Relaxed structures from a DFT study of In on Ga's site in GaSb (F-43m)

They can include metastable forms and reference structures, such as a clean host or a free molecule. Learned potentials proposed many of the starting structures, and made any amorphous part.

A periodic cell (Ga26InSb27), relaxed in r2SCAN+rVV10:
54
Lattice="9.157 0 -9.157 0 9.157 -9.157 9.157 9.157 0" pbc="T T T"
Sb 13.738 13.738 -16.786
Sb 10.764 10.758 -16.705
Sb 16.728 16.721 -16.726
Ga 15.247 18.311 -15.247
Sb 10.682 7.631 -13.73
Sb 7.63 10.682 -13.738
Sb 13.736 10.684 -13.734
Sb 10.684 13.738 -13.734
Sb 16.787 13.74 -13.736
Sb 13.735 16.787 -13.735
Ga 6.106 6.106 -12.207
Ga 3.067 9.155 -12.222
Ga 9.156 9.161 -12.207
Ga 6.103 12.205 -12.21
Ga 12.21 12.209 -12.209
Sb 16.708 10.754 -10.763
Sb 10.68 4.577 -10.682
Sb 7.629 7.634 -10.682
Sb 13.732 7.628 -10.681
Sb 4.575 10.683 -10.682
Sb 10.684 10.684 -10.681
Sb 7.63 13.731 -10.684
Sb 13.733 13.74 -10.683
Sb 10.742 16.722 -10.742
In 9.158 0.029 -9.154
Ga 12.227 3.073 -9.156
Ga 9.156 6.108 -9.157
Ga 6.104 9.161 -9.156
Ga 12.21 9.159 -9.155
Ga 9.159 12.211 -9.154
Ga 15.242 12.228 -9.159
Ga 3.066 6.093 -9.149
Sb 7.632 4.577 -7.634
Sb 4.583 7.63 -7.629
Sb 10.683 7.632 -7.63
Sb 7.633 10.684 -7.629
Sb 13.74 10.682 -7.63
Sb 10.686 13.734 -7.627
Ga 3.054 3.049 -6.103
Ga 9.156 3.072 -6.086
Ga 0.007 6.092 -6.09
Ga 6.107 6.1 -6.105
Ga 12.209 6.105 -6.106
Ga 3.07 9.148 -6.085
Ga 9.158 9.158 -6.103
Ga 6.106 12.21 -6.103
Sb 4.579 4.577 -4.577
Sb 7.633 7.628 -4.58
Sb 10.684 10.682 -4.575
Ga -0.001 3.07 -3.071
Ga 3.051 6.1 -3.05
Ga 9.153 6.089 -3.063
Ga 6.086 9.144 -3.07
Ga 6.094 6.091 -0.005

A periodic cell (Ga63InSb64), relaxed in r2SCAN+rVV10:
128
Lattice="-12.2093 0 12.2093 0 12.2093 12.2093 -12.2093 12.2093 0" pbc="T T T"
Ga -3.076 3.077 -0.001
Ga -6.107 6.107 0.001
Ga -9.136 9.137 0.001
Ga -3.075 0.001 3.075
Ga -6.104 3.052 3.052
Ga 0 3.077 3.075
Ga -9.157 6.106 3.052
Ga -3.052 6.104 3.052
Ga -12.209 9.137 3.073
Ga -6.106 9.157 3.053
Ga -9.135 12.208 3.075
Sb -4.577 4.577 4.577
Sb -7.629 7.629 4.579
Sb -10.685 10.684 4.579
Sb -13.735 13.736 4.576
Ga -6.105 0 6.105
Ga -9.158 3.052 6.106
Ga -3.051 3.052 6.104
Ga -12.208 6.107 6.103
Ga -6.105 6.101 6.104
Ga -0.001 6.107 6.106
Ga -15.26 9.159 6.108
Ga -9.157 9.157 6.103
Ga -3.053 9.158 6.107
Ga -12.212 12.21 6.105
Ga -6.106 12.209 6.104
Ga -9.159 15.26 6.109
Sb -7.632 4.577 7.632
Sb -10.68 7.631 7.63
Sb -4.58 7.629 7.629
Sb -13.732 10.684 7.634
Sb -7.63 10.681 7.63
Sb -16.788 13.737 7.63
Sb -10.685 13.732 7.632
Sb -13.736 16.788 7.63
Ga -9.134 0 9.135
Ga -12.211 3.076 9.134
Ga -0.002 9.136 9.136
Ga -3.075 12.208 9.135
Ga -6.105 3.052 9.158
Ga -15.261 6.11 9.157
Ga -9.157 6.104 9.158
Ga -3.053 6.106 9.157
Ga -18.31 9.159 9.159
Ga -12.207 9.156 9.157
Ga -6.102 9.158 9.157
Ga -15.262 12.211 9.156
Ga -9.157 12.208 9.157
Ga -12.211 15.261 9.156
Ga -6.109 15.26 9.159
Ga -9.159 18.31 9.159
Sb -10.684 4.578 10.682
Sb -13.733 7.632 10.685
Sb -7.629 7.631 10.681
Sb -16.784 10.684 10.686
Sb -10.683 10.683 10.683
Sb -4.579 10.685 10.685
Sb -19.842 13.737 10.683
Sb -13.735 13.735 10.683
Sb -7.633 13.732 10.685
Sb -16.788 16.788 10.682
Sb -10.686 16.784 10.685
Sb -13.734 19.839 10.684
In -12.21 0.004 12.208
Ga -9.135 3.077 12.21
Ga -12.209 6.104 12.209
Ga -6.103 6.107 12.209
Ga -3.073 9.136 12.208
Ga -15.261 9.155 12.211
Ga -9.157 9.156 12.207
Ga -18.315 12.21 12.207
Ga -12.209 12.21 12.21
Ga -6.105 12.211 12.212
Ga -15.263 15.261 12.208
Ga -9.156 15.262 12.211
Ga -12.209 18.314 12.21
Sb -13.736 4.578 13.734
Sb -16.788 7.63 13.738
Sb -10.685 7.632 13.733
Sb -19.839 10.685 13.734
Sb -13.735 10.683 13.735
Sb -7.634 10.684 13.732
Sb -16.786 13.732 13.733
Sb -10.682 13.735 13.735
Sb -4.576 13.736 13.735
Sb -19.828 16.8 13.739
Sb -13.733 16.784 13.732
Sb -7.63 16.788 13.737
Sb -16.796 19.831 13.738
Sb -10.683 19.841 13.735
Sb -22.819 13.809 13.81
Sb -13.809 22.821 13.808
Ga -9.157 6.11 15.261
Ga -12.212 9.156 15.262
Ga -6.109 9.159 15.259
Ga -15.262 12.208 15.262
Ga -9.156 12.211 15.262
Ga -18.31 15.26 15.26
Ga -12.208 15.262 15.262
Ga -15.26 18.31 15.26
Sb -13.738 7.631 16.789
Sb -16.788 10.681 16.788
Sb -10.686 10.684 16.784
Sb -19.83 13.739 16.798
Sb -13.733 13.732 16.785
Sb -7.63 13.737 16.788
Sb -22.888 16.801 16.799
Sb -16.786 16.787 16.787
Sb -10.682 16.788 16.787
Sb -19.839 19.841 16.788
Sb -13.738 19.831 16.796
Sb -16.798 22.888 16.798
Ga -9.159 9.159 18.31
Ga -12.207 12.21 18.314
Ga -15.26 15.26 18.31
Ga -18.314 18.313 18.314
Sb -13.733 10.685 19.84
Sb -16.799 13.738 19.829
Sb -10.683 13.736 19.842
Sb -19.84 16.787 19.841
Sb -13.739 16.801 19.827
Sb -22.889 19.831 19.831
Sb -16.788 19.841 19.839
Sb -19.83 22.888 19.829
Sb -13.81 13.809 22.818
Sb -22.819 22.821 22.818
Sb -16.801 16.802 22.888
Sb -19.832 19.831 22.889

A periodic cell (Ga26InSb27), relaxed in HSE06:
54
Lattice="9.157 0 -9.157 0 9.157 -9.157 9.157 9.157 0" pbc="T T T"
Sb 13.738 13.738 -16.786
Sb 10.764 10.758 -16.705
Sb 16.728 16.721 -16.726
Ga 15.247 18.311 -15.247
Sb 10.682 7.631 -13.73
Sb 7.63 10.682 -13.738
Sb 13.736 10.684 -13.734
Sb 10.684 13.738 -13.734
Sb 16.787 13.74 -13.736
Sb 13.735 16.787 -13.735
Ga 6.106 6.106 -12.207
Ga 3.067 9.155 -12.222
Ga 9.156 9.161 -12.207
Ga 6.103 12.205 -12.21
Ga 12.21 12.209 -12.209
Sb 16.708 10.754 -10.763
Sb 10.68 4.577 -10.682
Sb 7.629 7.634 -10.682
Sb 13.732 7.628 -10.681
Sb 4.575 10.683 -10.682
Sb 10.684 10.684 -10.681
Sb 7.63 13.731 -10.684
Sb 13.733 13.74 -10.683
Sb 10.742 16.722 -10.742
In 9.158 0.029 -9.154
Ga 12.227 3.073 -9.156
Ga 9.156 6.108 -9.157
Ga 6.104 9.161 -9.156
Ga 12.21 9.159 -9.155
Ga 9.159 12.211 -9.154
Ga 15.242 12.228 -9.159
Ga 3.066 6.093 -9.149
Sb 7.632 4.577 -7.634
Sb 4.583 7.63 -7.629
Sb 10.683 7.632 -7.63
Sb 7.633 10.684 -7.629
Sb 13.74 10.682 -7.63
Sb 10.686 13.734 -7.627
Ga 3.054 3.049 -6.103
Ga 9.156 3.072 -6.086
Ga 0.007 6.092 -6.09
Ga 6.107 6.1 -6.105
Ga 12.209 6.105 -6.106
Ga 3.07 9.148 -6.085
Ga 9.158 9.158 -6.103
Ga 6.106 12.21 -6.103
Sb 4.579 4.577 -4.577
Sb 7.633 7.628 -4.58
Sb 10.684 10.682 -4.575
Ga -0.001 3.07 -3.071
Ga 3.051 6.1 -3.05
Ga 9.153 6.089 -3.063
Ga 6.086 9.144 -3.07
Ga 6.094 6.091 -0.005

A periodic cell (Ga26InSb27), relaxed in DD-RSH-CAM:
54
Lattice="9.157 0 -9.157 0 9.157 -9.157 9.157 9.157 0" pbc="T T T"
Sb 13.738 13.738 -16.786
Sb 10.764 10.758 -16.705
Sb 16.728 16.721 -16.726
Ga 15.247 18.311 -15.247
Sb 10.682 7.631 -13.73
Sb 7.63 10.682 -13.738
Sb 13.736 10.684 -13.734
Sb 10.684 13.738 -13.734
Sb 16.787 13.74 -13.736
Sb 13.735 16.787 -13.735
Ga 6.106 6.106 -12.207
Ga 3.067 9.155 -12.222
Ga 9.156 9.161 -12.207
Ga 6.103 12.205 -12.21
Ga 12.21 12.209 -12.209
Sb 16.708 10.754 -10.763
Sb 10.68 4.577 -10.682
Sb 7.629 7.634 -10.682
Sb 13.732 7.628 -10.681
Sb 4.575 10.683 -10.682
Sb 10.684 10.684 -10.681
Sb 7.63 13.731 -10.684
Sb 13.733 13.74 -10.683
Sb 10.742 16.722 -10.742
In 9.158 0.029 -9.154
Ga 12.227 3.073 -9.156
Ga 9.156 6.108 -9.157
Ga 6.104 9.161 -9.156
Ga 12.21 9.159 -9.155
Ga 9.159 12.211 -9.154
Ga 15.242 12.228 -9.159
Ga 3.066 6.093 -9.149
Sb 7.632 4.577 -7.634
Sb 4.583 7.63 -7.629
Sb 10.683 7.632 -7.63
Sb 7.633 10.684 -7.629
Sb 13.74 10.682 -7.63
Sb 10.686 13.734 -7.627
Ga 3.054 3.049 -6.103
Ga 9.156 3.072 -6.086
Ga 0.007 6.092 -6.09
Ga 6.107 6.1 -6.105
Ga 12.209 6.105 -6.106
Ga 3.07 9.148 -6.085
Ga 9.158 9.158 -6.103
Ga 6.106 12.21 -6.103
Sb 4.579 4.577 -4.577
Sb 7.633 7.628 -4.58
Sb 10.684 10.682 -4.575
Ga -0.001 3.07 -3.071
Ga 3.051 6.1 -3.05
Ga 9.153 6.089 -3.063
Ga 6.086 9.144 -3.07
Ga 6.094 6.091 -0.005
